Crystal record: Bi3TeSe2 (P3m1)

The starting structure is that of BiSe (P-3m1), with 1/3 of the Se replaced by Te in one ordered arrangement.

How was it computed?
Structure relaxed by rev-vdW-DF2 in the program VASP. Relaxed separately: the machine-learned potential MACE-MPA-0+D3(BJ) and r2SCAN+D3(BJ) (VASP).

Computing times, on virtual CPUs of a shared Intel Xeon server
Method | k-points | One run
rev-vdW-DF2 (VASP) | 7×7×1 | 4.1 min on 2 CPUs
r2SCAN+D3(BJ) (VASP) | 7×7×1 | 11 min on 2 CPUs
MACE-MPA-0+D3(BJ) | n/a | under 1 s on 1 CPU
One run is the wall time to compute the 12-atom cell from scratch, at fixed geometry with those k-points, plus any analysis of its bands, orbitals and charges, which differs between methods.

What does the calculation predict?
Formation energy (eV/atom): rev-vdW-DF2 gives −0.286, MACE-MPA-0+D3(BJ) gives −0.327, r2SCAN+D3(BJ) gives −0.328
Bulk modulus (GPa): MACE-MPA-0+D3(BJ) gives 38

The tight-binding model GFN1-xTB disagrees on the bulk modulus, giving 66 GPa.

What is known of its stability?
At 0 K, MACE-MPA-0+D3(BJ) finds no imaginary vibration in a supercell of 48 atoms.

Where are the atoms?
The crystal is trigonal (P3m1). Its primitive cell in POSCAR format:
Bi3TeSe2
1.0
4.3172 0 0
-2.1586 -3.7388 0
0 0 -23.3809
Se Te Bi
4 2 6
Direct
0 0 0.3533
0.3333 0.6667 0.7989
0.6667 0.3333 0.2102
0.6667 0.3333 0.9423
0 0 0.6429
0.3333 0.6667 0.0533
0.3333 0.6667 0.5298
0.6667 0.3333 0.4554
0.3333 0.6667 0.2875
0.6667 0.3333 0.7197
0 0 0.1289
0 0 0.8779